Computed properties of RuIr2Zn6Pd3 (Cmmm)

This crystal was built from CoPt2Pd (P4/mmm) by replacing Co by Ir, then replacing Pt by Zn, then replacing 33.3% of the Ir by Ru in an ordered pattern.

r2SCAN: meta-GGA DFT (our DFT code), gave the structure
HSE06: hybrid DFT (our DFT code), relaxed for itself
PBEsol: plane-wave DFT (our DFT code), relaxed for itself
PET-MAD-S 1.6: machine-learned potential, relaxed for itself

Computing times, on virtual CPUs of a shared AMD EPYC server
Method | k-points | One run
r2SCAN (our DFT code) | 8×5×8 | 1.7 min on 1 CPU
PBEsol (our DFT code) | 8×5×8 | 84 s on 1 CPU
r2SCAN+rVV10 (VASP) | 8×5×8 | not given
HSE06 (our DFT code) | 8×5×8 | 77 s on 12 CPUs
PET-MAD-S 1.6 | n/a | under 1 s on 1 CPU
One run is the wall time to compute the 12-atom cell from scratch, at fixed geometry with those k-points, plus any analysis of its bands, orbitals and charges, which differs between methods.

HSE06 tends to make a metal's bands too wide and its moments too large, so a GGA is often nearer to measurement. The density of states is a broadened average over interpolated bands, and can be 20% or more from the value at the Fermi level itself.

{"space_group": "Cmmm (No. 65)", "abc_angstrom": [4.262, 12.787, 6.019], "angles": [90, 90, 90], "sites": [["Ru", "2a", 0, 0, 0], ["Ir", "4i", 0, 0.3346, 0], ["Pd", "2d", 0, 0, 0.5], ["Pd", "4j", 0, 0.3333, 0.5], ["Zn", "4l", 0, 0.5, 0.245], ["Zn", "8n", 0, 0.1666, 0.2445]]}

At 0 K, r2SCAN finds no imaginary vibration at the zone centre.

Property | r2SCAN | HSE06 | PBEsol | PET-MAD-S 1.6
Formation energy (eV/atom) | −0.360 | −0.436 | −0.316 | −0.379
Volume per atom (Å³) | 13.67 | 13.83 | 13.48 | 13.68
Bulk modulus (GPa) | n/a | n/a | 195 | 164
Density of states within 0.4 eV of E_F (states/eV per atom) | 0.52 | 0.38 | 0.56 | n/a
Shear modulus (GPa) | n/a | n/a | 72 | 59
Debye temperature from elasticity (K) | n/a | n/a | 340 | 308

It has no band gap in r2SCAN, and the states at the Fermi level are mainly Ru d and Ir d. It has none in HSE06 either.